Relaxed structures: Nb3Sn

A uniaxial stress strained Nb3Sn along [111]. Positive strain is tensile. The atoms and the rest of the lattice relaxed, so that the only stress is the imposed one.

Nb3Sn (Pm-3n), relaxed in LDA (VASP):
{"group": "Pm-3n", "cell": {"a": 5.247}, "sites": [["Nb", "6c", 0, 0.5, 0.25], ["Sn", "2a", 0, 0, 0]]}

Nb3Sn (Pm-3n), -2% uniaxial strain along [111], relaxed in r2SCAN (our DFT code):
{"group": "R-3c", "cell": {"a": 7.572, "c": 9.003}, "sites": [["Nb", "18e", 0, 0.2558, 0.75], ["Sn", "6b", 0, 0, 0]]}

Nb3Sn (Pm-3n), -2% uniaxial strain along [111], relaxed in PBEsol (our DFT code):
{"group": "R-3c", "cell": {"a": 7.506, "c": 8.926}, "sites": [["Nb", "18e", 0, 0.2558, 0.75], ["Sn", "6b", 0, 0, 0]]}

Nb3Sn (Pm-3n), -2% uniaxial strain along [111], relaxed in HSE06 (our DFT code):
{"group": "R-3c", "cell": {"a": 7.551, "c": 8.972}, "sites": [["Nb", "18e", 0, 0.2571, 0.75], ["Sn", "6b", 0, 0, 0]]}

Nb3Sn (Pm-3n), -1% uniaxial strain along [111], relaxed in r2SCAN (our DFT code):
{"group": "R-3c", "cell": {"a": 7.534, "c": 9.095}, "sites": [["Nb", "18e", 0, 0.2525, 0.75], ["Sn", "6b", 0, 0, 0]]}

Nb3Sn (Pm-3n), -1% uniaxial strain along [111], relaxed in PBEsol (our DFT code):
{"group": "R-3c", "cell": {"a": 7.469, "c": 9.017}, "sites": [["Nb", "18e", 0, 0.2526, 0.75], ["Sn", "6b", 0, 0, 0]]}

Nb3Sn (Pm-3n), -1% uniaxial strain along [111], relaxed in HSE06 (our DFT code):
{"group": "R-3c", "cell": {"a": 7.521, "c": 9.064}, "sites": [["Nb", "18e", 0, 0.2558, 0.75], ["Sn", "6b", 0, 0, 0]]}

Nb3Sn (Pm-3n), +1% uniaxial strain along [111], relaxed in r2SCAN (our DFT code):
{"group": "R-3c", "cell": {"a": 7.471, "c": 9.279}, "sites": [["Nb", "18e", 0, 0.2478, 0.25], ["Sn", "6b", 0, 0, 0]]}

Nb3Sn (Pm-3n), +1% uniaxial strain along [111], relaxed in PBEsol (our DFT code):
{"group": "R-3c", "cell": {"a": 7.407, "c": 9.199}, "sites": [["Nb", "18e", 0, 0.2475, 0.25], ["Sn", "6b", 0, 0, 0]]}

Nb3Sn (Pm-3n), +1% uniaxial strain along [111], relaxed in HSE06 (our DFT code):
{"group": "R-3c", "cell": {"a": 7.43, "c": 9.247}, "sites": [["Nb", "18e", 0, 0.2443, 0.25], ["Sn", "6b", 0, 0, 0]]}

Nb3Sn (Pm-3n), +2% uniaxial strain along [111], relaxed in r2SCAN (our DFT code):
{"group": "R-3c", "cell": {"a": 7.439, "c": 9.371}, "sites": [["Nb", "18e", 0, 0.2444, 0.25], ["Sn", "6b", 0, 0, 0]]}

Nb3Sn (Pm-3n), +2% uniaxial strain along [111], relaxed in PBEsol (our DFT code):
{"group": "R-3c", "cell": {"a": 7.376, "c": 9.29}, "sites": [["Nb", "18e", 0, 0.2443, 0.25], ["Sn", "6b", 0, 0, 0]]}

Nb3Sn (Pm-3n), +2% uniaxial strain along [111], relaxed in LDA (VASP):
{"group": "R-3c", "cell": {"a": 7.358, "c": 9.269}, "sites": [["Nb", "18e", 0, 0.2438, 0.25], ["Sn", "6b", 0, 0, 0]]}

Nb3Sn (Pm-3n), +2% uniaxial strain along [111], relaxed in HSE06 (our DFT code):
{"group": "R-3c", "cell": {"a": 7.405, "c": 9.338}, "sites": [["Nb", "18e", 0, 0.2431, 0.25], ["Sn", "6b", 0, 0, 0]]}

Nb3Sn (Pm-3n), +2% uniaxial strain along [111], other dimensions held, relaxed in r2SCAN (our DFT code):
{"group": "R-3c", "cell": {"a": 7.501, "c": 9.371}, "sites": [["Nb", "18e", 0, 0.2462, 0.25], ["Sn", "6b", 0, 0, 0]]}

Nb3Sn (Pm-3n), +2% uniaxial strain along [111], other dimensions held, relaxed in PBEsol (our DFT code):
{"group": "R-3c", "cell": {"a": 7.437, "c": 9.29}, "sites": [["Nb", "18e", 0, 0.2458, 0.25], ["Sn", "6b", 0, 0, 0]]}

Nb3Sn (Pm-3n), +2% uniaxial strain along [111], other dimensions held, relaxed in HSE06 (our DFT code):
{"group": "R-3c", "cell": {"a": 7.475, "c": 9.338}, "sites": [["Nb", "18e", 0, 0.2438, 0.25], ["Sn", "6b", 0, 0, 0]]}
